Relaxed structures: In3Ga2As5

Biaxial strain was applied to In3Ga2As5 in the (11-20) plane. Positive strain is tensile. Indices refer to the conventional cell of the ordered crystal (R3m). On the cubic axes of the simpler crystal in which Ga and In aren't told apart, (11-20) is of the type {110}. The atoms and the rest of the lattice relaxed, so that the only stress is the imposed one.

In3Ga2As5 (R3m), relaxed in LDA (CP2K):
{"group": "R3m", "cell": {"a": 4.157, "c": 51.048}, "sites": [["As", "3a", 0, 0, 0.0016], ["As", "3a", 0, 0, 0.2031], ["As", "3a", 0, 0, 0.397], ["As", "3a", 0, 0, 0.5985], ["As", "3a", 0, 0, 0.8003], ["Ga", "3a", 0, 0, 0.0493], ["Ga", "3a", 0, 0, 0.2508], ["In", "3a", 0, 0, 0.4483], ["In", "3a", 0, 0, 0.6498], ["In", "3a", 0, 0, 0.8513]]}

In3Ga2As5 (R3m), -0.8% biaxial strain in the (11-20) plane, relaxed in r2SCAN (VASP):
{"group": "Cm", "cell": {"a": 7.212, "b": 4.22, "c": 17.208, "beta": 98.03}, "sites": [["As", "2a", 0.002, 0, 0.0047], ["As", "2a", 0.0995, 0.5, 0.7953], ["As", "2a", 0.2032, 0, 0.609], ["As", "2a", 0.3009, 0.5, 0.4006], ["As", "2a", 0.3979, 0, 0.191], ["Ga", "2a", 0.0495, 0, 0.1479], ["Ga", "2a", 0.2511, 0, 0.7522], ["In", "2a", 0.1486, 0.5, 0.9497], ["In", "2a", 0.3498, 0.5, 0.5542], ["In", "2a", 0.4475, 0, 0.3454]]}

In3Ga2As5 (R3m), -0.8% biaxial strain in the (11-20) plane, relaxed in PBEsol (VASP):
{"group": "Cm", "cell": {"a": 7.195, "b": 4.212, "c": 17.164, "beta": 98.03}, "sites": [["As", "2a", 0.0021, 0, 0.0047], ["As", "2a", 0.0992, 0.5, 0.7953], ["As", "2a", 0.2037, 0, 0.609], ["As", "2a", 0.3012, 0.5, 0.4006], ["As", "2a", 0.3976, 0, 0.1909], ["Ga", "2a", 0.049, 0, 0.1481], ["Ga", "2a", 0.2507, 0, 0.7525], ["In", "2a", 0.1486, 0.5, 0.9496], ["In", "2a", 0.3503, 0.5, 0.5541], ["In", "2a", 0.4476, 0, 0.3452]]}

In3Ga2As5 (R3m), -0.8% biaxial strain in the (11-20) plane, relaxed in LDA (CP2K):
{"group": "Cm", "cell": {"a": 7.143, "b": 4.182, "c": 17.047, "beta": 98.03}, "sites": [["As", "2a", 0.0021, 0, 0.0047], ["As", "2a", 0.0994, 0.5, 0.7953], ["As", "2a", 0.2034, 0, 0.6091], ["As", "2a", 0.3011, 0.5, 0.4005], ["As", "2a", 0.3979, 0, 0.1909], ["Ga", "2a", 0.0494, 0, 0.1481], ["Ga", "2a", 0.2508, 0, 0.7526], ["In", "2a", 0.1486, 0.5, 0.9496], ["In", "2a", 0.3499, 0.5, 0.5541], ["In", "2a", 0.4475, 0, 0.3452]]}

In3Ga2As5 (R3m), +0.8% biaxial strain in the (11-20) plane, relaxed in r2SCAN (VASP):
{"group": "Cm", "cell": {"a": 7.328, "b": 4.176, "c": 17.485, "beta": 98.03}, "sites": [["As", "2a", 0.1035, 0.5, 0.8085], ["As", "2a", 0.2007, 0, 0.5989], ["As", "2a", 0.2973, 0.5, 0.3907], ["As", "2a", 0.4017, 0, 0.2042], ["As", "2a", 0.4989, 0.5, 0.995], ["Ga", "2a", 0.2491, 0.5, 0.2484], ["Ga", "2a", 0.4508, 0.5, 0.8527], ["In", "2a", 0.0511, 0.5, 0.6549], ["In", "2a", 0.1476, 0, 0.4462], ["In", "2a", 0.3493, 0, 0.0506]]}

In3Ga2As5 (R3m), +0.8% biaxial strain in the (11-20) plane, relaxed in PBEsol (VASP):
{"group": "Cm", "cell": {"a": 7.311, "b": 4.164, "c": 17.441, "beta": 98.03}, "sites": [["As", "2a", 0.1037, 0.5, 0.8086], ["As", "2a", 0.2006, 0, 0.599], ["As", "2a", 0.2972, 0.5, 0.3906], ["As", "2a", 0.4019, 0, 0.2042], ["As", "2a", 0.4993, 0.5, 0.995], ["Ga", "2a", 0.249, 0.5, 0.2481], ["Ga", "2a", 0.4508, 0.5, 0.8524], ["In", "2a", 0.0508, 0.5, 0.6551], ["In", "2a", 0.1472, 0, 0.4463], ["In", "2a", 0.3495, 0, 0.0507]]}

In3Ga2As5 (R3m), +0.8% biaxial strain in the (11-20) plane, relaxed in LDA (CP2K):
{"group": "Cm", "cell": {"a": 7.258, "b": 4.134, "c": 17.322, "beta": 98.03}, "sites": [["As", "2a", 0.001, 0, 0.005], ["As", "2a", 0.098, 0.5, 0.7958], ["As", "2a", 0.2027, 0, 0.6094], ["As", "2a", 0.2993, 0.5, 0.401], ["As", "2a", 0.3964, 0, 0.1914], ["Ga", "2a", 0.0493, 0, 0.1476], ["Ga", "2a", 0.251, 0, 0.752], ["In", "2a", 0.1508, 0.5, 0.9492], ["In", "2a", 0.3525, 0.5, 0.5537], ["In", "2a", 0.449, 0, 0.3449]]}

In3Ga2As5 (R3m), +1.6% biaxial strain in the (11-20) plane, relaxed in r2SCAN (VASP):
{"group": "Cm", "cell": {"a": 7.386, "b": 4.157, "c": 17.624, "beta": 98.03}, "sites": [["As", "2a", 0.1037, 0.5, 0.8083], ["As", "2a", 0.2007, 0, 0.5988], ["As", "2a", 0.2978, 0.5, 0.3906], ["As", "2a", 0.4029, 0, 0.204], ["As", "2a", 0.4992, 0.5, 0.9948], ["Ga", "2a", 0.2501, 0.5, 0.2487], ["Ga", "2a", 0.4508, 0.5, 0.8529], ["In", "2a", 0.0498, 0.5, 0.655], ["In", "2a", 0.1467, 0, 0.4463], ["In", "2a", 0.3483, 0, 0.0507]]}

In3Ga2As5 (R3m), +1.6% biaxial strain in the (11-20) plane, relaxed in PBEsol (VASP):
{"group": "Cm", "cell": {"a": 7.369, "b": 4.144, "c": 17.58, "beta": 98.03}, "sites": [["As", "2a", 0.1042, 0.5, 0.8083], ["As", "2a", 0.2011, 0, 0.5988], ["As", "2a", 0.2977, 0.5, 0.3905], ["As", "2a", 0.4025, 0, 0.204], ["As", "2a", 0.4996, 0.5, 0.9948], ["Ga", "2a", 0.2491, 0.5, 0.2483], ["Ga", "2a", 0.4509, 0.5, 0.8527], ["In", "2a", 0.05, 0.5, 0.6552], ["In", "2a", 0.1464, 0, 0.4465], ["In", "2a", 0.3485, 0, 0.0508]]}

In3Ga2As5 (R3m), +1.6% biaxial strain in the (11-20) plane, relaxed in LDA (CP2K):
{"group": "Cm", "cell": {"a": 7.316, "b": 4.114, "c": 17.459, "beta": 98.03}, "sites": [["As", "2a", 0.1041, 0.5, 0.8084], ["As", "2a", 0.2013, 0, 0.5988], ["As", "2a", 0.2979, 0.5, 0.3905], ["As", "2a", 0.4024, 0, 0.204], ["As", "2a", 0.4995, 0.5, 0.9948], ["Ga", "2a", 0.249, 0.5, 0.2482], ["Ga", "2a", 0.4507, 0.5, 0.8527], ["In", "2a", 0.0502, 0.5, 0.6552], ["In", "2a", 0.1467, 0, 0.4465], ["In", "2a", 0.3484, 0, 0.0509]]}

In3Ga2As5 (R3m), +1.6% biaxial strain in the (11-20) plane, other dimensions held, relaxed in r2SCAN (VASP):
{"group": "Cm", "cell": {"a": 7.386, "b": 4.197, "c": 17.624, "beta": 98.03}, "sites": [["As", "2a", 0.1034, 0.5, 0.8083], ["As", "2a", 0.2003, 0, 0.5989], ["As", "2a", 0.2974, 0.5, 0.3908], ["As", "2a", 0.4023, 0, 0.2041], ["As", "2a", 0.499, 0.5, 0.995], ["Ga", "2a", 0.2499, 0.5, 0.2487], ["Ga", "2a", 0.4509, 0.5, 0.8528], ["In", "2a", 0.0504, 0.5, 0.6547], ["In", "2a", 0.1473, 0, 0.4461], ["In", "2a", 0.3491, 0, 0.0505]]}

In3Ga2As5 (R3m), +1.6% biaxial strain in the (11-20) plane, other dimensions held, relaxed in PBEsol (VASP):
{"group": "Cm", "cell": {"a": 7.369, "b": 4.188, "c": 17.58, "beta": 98.03}, "sites": [["As", "2a", 0.1036, 0.5, 0.8084], ["As", "2a", 0.2005, 0, 0.599], ["As", "2a", 0.2974, 0.5, 0.3908], ["As", "2a", 0.4021, 0, 0.2041], ["As", "2a", 0.4993, 0.5, 0.995], ["Ga", "2a", 0.2493, 0.5, 0.2483], ["Ga", "2a", 0.4509, 0.5, 0.8526], ["In", "2a", 0.0505, 0.5, 0.6549], ["In", "2a", 0.1472, 0, 0.4463], ["In", "2a", 0.3493, 0, 0.0506]]}

In3Ga2As5 (R3m), +1.6% biaxial strain in the (11-20) plane, other dimensions held, relaxed in LDA (CP2K):
{"group": "Cm", "cell": {"a": 7.316, "b": 4.157, "c": 17.459, "beta": 98.03}, "sites": [["As", "2a", 0.1035, 0.5, 0.8084], ["As", "2a", 0.2007, 0, 0.599], ["As", "2a", 0.2975, 0.5, 0.3907], ["As", "2a", 0.4019, 0, 0.2041], ["As", "2a", 0.4992, 0.5, 0.995], ["Ga", "2a", 0.2491, 0.5, 0.2482], ["Ga", "2a", 0.4507, 0.5, 0.8526], ["In", "2a", 0.0507, 0.5, 0.655], ["In", "2a", 0.1475, 0, 0.4463], ["In", "2a", 0.3491, 0, 0.0506]]}
